Relaxed structures: Sr3GaN3

In Sr3GaN3, every Ga atom was replaced by Al or Fe. Each began in the structure of Sr3GaN3, and the atoms and the lattice relaxed within its symmetry.

Sr3AlN3 (P63/m), held on the lattice of Sr3GaN3, relaxed in PBEsol (VASP):
{"group": "P6_3/m", "cell": {"a": 7.518, "c": 5.371}, "sites": [["Al", "2c", "1/3", "2/3", 0.25], ["N", "6h", 0.1021, 0.4075, 0.25], ["Sr", "6h", 0.0746, 0.3586, 0.75]]}
